Relaxed structures: NbNi

A uniaxial stress strained NbNi along [001]. Positive strain is tensile. The atoms and the rest of the lattice relaxed, so that the only stress is the imposed one.

NbNi (Pmma), relaxed in TM (VASP):
{"group": "Pmma", "cell": {"a": 4.354, "b": 2.706, "c": 4.729}, "sites": [["Nb", "2e", 0.25, 0, 0.8043], ["Ni", "2f", 0.25, 0.5, 0.3312]]}

NbNi (Pmma), -1.2% uniaxial strain along [001], relaxed in r2SCAN (VASP):
{"group": "Pmma", "cell": {"a": 4.389, "b": 2.71, "c": 4.706}, "sites": [["Nb", "2e", 0.25, 0, 0.8024], ["Ni", "2f", 0.25, 0.5, 0.3297]]}

NbNi (Pmma), -1.2% uniaxial strain along [001], relaxed in PBEsol (VASP):
{"group": "Pmma", "cell": {"a": 4.348, "b": 2.707, "c": 4.665}, "sites": [["Nb", "2e", 0.25, 0, 0.8041], ["Ni", "2f", 0.25, 0.5, 0.3297]]}

NbNi (Pmma), -1.2% uniaxial strain along [001], relaxed in TM (VASP):
{"group": "Pmma", "cell": {"a": 4.364, "b": 2.719, "c": 4.678}, "sites": [["Nb", "2e", 0.25, 0, 0.8036], ["Ni", "2f", 0.25, 0.5, 0.3301]]}

NbNi (Pmma), +1.2% uniaxial strain along [001], relaxed in r2SCAN (VASP):
{"group": "Pmma", "cell": {"a": 4.351, "b": 2.688, "c": 4.821}, "sites": [["Nb", "2e", 0.25, 0, 0.8037], ["Ni", "2f", 0.25, 0.5, 0.3343]]}

NbNi (Pmma), +1.2% uniaxial strain along [001], relaxed in PBEsol (VASP):
{"group": "Pmma", "cell": {"a": 4.316, "b": 2.683, "c": 4.778}, "sites": [["Nb", "2e", 0.25, 0, 0.8056], ["Ni", "2f", 0.25, 0.5, 0.3342]]}

NbNi (Pmma), +1.2% uniaxial strain along [001], relaxed in TM (VASP):
{"group": "Pmma", "cell": {"a": 4.335, "b": 2.693, "c": 4.791}, "sites": [["Nb", "2e", 0.25, 0, 0.8052], ["Ni", "2f", 0.25, 0.5, 0.3342]]}

NbNi (Pmma), +2.4% uniaxial strain along [001], relaxed in r2SCAN (VASP):
{"group": "Pmma", "cell": {"a": 4.332, "b": 2.68, "c": 4.878}, "sites": [["Nb", "2e", 0.25, 0, 0.804], ["Ni", "2f", 0.25, 0.5, 0.3365]]}

NbNi (Pmma), +2.4% uniaxial strain along [001], relaxed in PBEsol (VASP):
{"group": "Pmma", "cell": {"a": 4.3, "b": 2.673, "c": 4.835}, "sites": [["Nb", "2e", 0.25, 0, 0.8061], ["Ni", "2f", 0.25, 0.5, 0.3363]]}

NbNi (Pmma), +2.4% uniaxial strain along [001], relaxed in TM (VASP):
{"group": "Pmma", "cell": {"a": 4.318, "b": 2.684, "c": 4.848}, "sites": [["Nb", "2e", 0.25, 0, 0.8057], ["Ni", "2f", 0.25, 0.5, 0.3367]]}

NbNi (Pmma), +2.4% uniaxial strain along [001], other dimensions held, relaxed in r2SCAN (VASP):
{"group": "Pmma", "cell": {"a": 4.371, "b": 2.698, "c": 4.878}, "sites": [["Nb", "2e", 0.25, 0, 0.8029], ["Ni", "2f", 0.25, 0.5, 0.3353]]}

NbNi (Pmma), +2.4% uniaxial strain along [001], other dimensions held, relaxed in PBEsol (VASP):
{"group": "Pmma", "cell": {"a": 4.332, "b": 2.694, "c": 4.835}, "sites": [["Nb", "2e", 0.25, 0, 0.805], ["Ni", "2f", 0.25, 0.5, 0.3352]]}

NbNi (Pmma), +2.4% uniaxial strain along [001], other dimensions held, relaxed in TM (VASP):
{"group": "Pmma", "cell": {"a": 4.35, "b": 2.705, "c": 4.848}, "sites": [["Nb", "2e", 0.25, 0, 0.8047], ["Ni", "2f", 0.25, 0.5, 0.3351]]}
